Relaxed structures: Sr2TiRuO6

A uniaxial stress strained Sr2TiRuO6 along [001]. Positive strain is tensile. The atoms and the rest of the lattice relaxed, so that the only stress is the imposed one.

Sr2TiRuO6 (I4/m), spin-polarized, relaxed in r2SCAN (VASP):
{"group": "I4/m", "cell": {"a": 5.539, "c": 7.866}, "sites": [["O", "4e", 0, 0, 0.2514], ["O", "8h", 0.229, 0.268, 0.5], ["Ru", "2a", 0, 0, 0], ["Sr", "4d", 0, 0.5, 0.25], ["Ti", "2b", 0, 0, 0.5]]}

Sr2TiRuO6 (I4/m), -1.5% uniaxial strain along [001], spin-polarized, relaxed in PBEsol (VASP):
{"group": "I4/m", "cell": {"a": 5.529, "c": 7.703}, "sites": [["O", "4e", 0, 0, 0.2516], ["O", "8h", 0.2351, 0.2631, 0.5], ["Ru", "2a", 0, 0, 0], ["Sr", "4d", 0, 0.5, 0.25], ["Ti", "2b", 0, 0, 0.5]]}

Sr2TiRuO6 (I4/m), -1.5% uniaxial strain along [001], spin-polarized, relaxed in r2SCAN (VASP):
{"group": "I4/m", "cell": {"a": 5.563, "c": 7.748}, "sites": [["O", "4e", 0, 0, 0.2518], ["O", "8h", 0.2363, 0.2612, 0.5], ["Ru", "2a", 0, 0, 0], ["Sr", "4d", 0, 0.5, 0.25], ["Ti", "2b", 0, 0, 0.5]]}

Sr2TiRuO6 (I4/m), +1.5% uniaxial strain along [001], spin-polarized, relaxed in PBEsol (VASP):
{"group": "I4/m", "cell": {"a": 5.48, "c": 7.938}, "sites": [["O", "4e", 0, 0, 0.2505], ["O", "8h", 0.2219, 0.2752, 0.5], ["Ru", "2a", 0, 0, 0], ["Sr", "4d", 0, 0.5, 0.25], ["Ti", "2b", 0, 0, 0.5]]}

Sr2TiRuO6 (I4/m), +1.5% uniaxial strain along [001], spin-polarized, relaxed in r2SCAN (VASP):
{"group": "I4/m", "cell": {"a": 5.514, "c": 7.984}, "sites": [["O", "4e", 0, 0, 0.2509], ["O", "8h", 0.223, 0.2736, 0.5], ["Ru", "2a", 0, 0, 0], ["Sr", "4d", 0, 0.5, 0.25], ["Ti", "2b", 0, 0, 0.5]]}

Sr2TiRuO6 (I4/m), +3% uniaxial strain along [001], spin-polarized, relaxed in PBEsol (VASP):
{"group": "I4/m", "cell": {"a": 5.458, "c": 8.055}, "sites": [["O", "4e", 0, 0, 0.2497], ["O", "8h", 0.2176, 0.2789, 0.5], ["Ru", "2a", 0, 0, 0], ["Sr", "4d", 0, 0.5, 0.25], ["Ti", "2b", 0, 0, 0.5]]}

Sr2TiRuO6 (I4/m), +3% uniaxial strain along [001], spin-polarized, relaxed in r2SCAN (VASP):
{"group": "I4/m", "cell": {"a": 5.491, "c": 8.102}, "sites": [["O", "4e", 0, 0, 0.2503], ["O", "8h", 0.2184, 0.2777, 0.5], ["Ru", "2a", 0, 0, 0], ["Sr", "4d", 0, 0.5, 0.25], ["Ti", "2b", 0, 0, 0.5]]}

Sr2TiRuO6 (I4/m), +3% uniaxial strain along [001], other dimensions held, spin-polarized, relaxed in PBEsol (VASP):
{"group": "I4/m", "cell": {"a": 5.505, "c": 8.055}, "sites": [["O", "4e", 0, 0, 0.2499], ["O", "8h", 0.2217, 0.2752, 0.5], ["Ru", "2a", 0, 0, 0], ["Sr", "4d", 0, 0.5, 0.25], ["Ti", "2b", 0, 0, 0.5]]}

Sr2TiRuO6 (I4/m), +3% uniaxial strain along [001], other dimensions held, spin-polarized, relaxed in r2SCAN (VASP):
{"group": "I4/m", "cell": {"a": 5.539, "c": 8.102}, "sites": [["O", "4e", 0, 0, 0.2505], ["O", "8h", 0.2228, 0.2736, 0.5], ["Ru", "2a", 0, 0, 0], ["Sr", "4d", 0, 0.5, 0.25], ["Ti", "2b", 0, 0, 0.5]]}
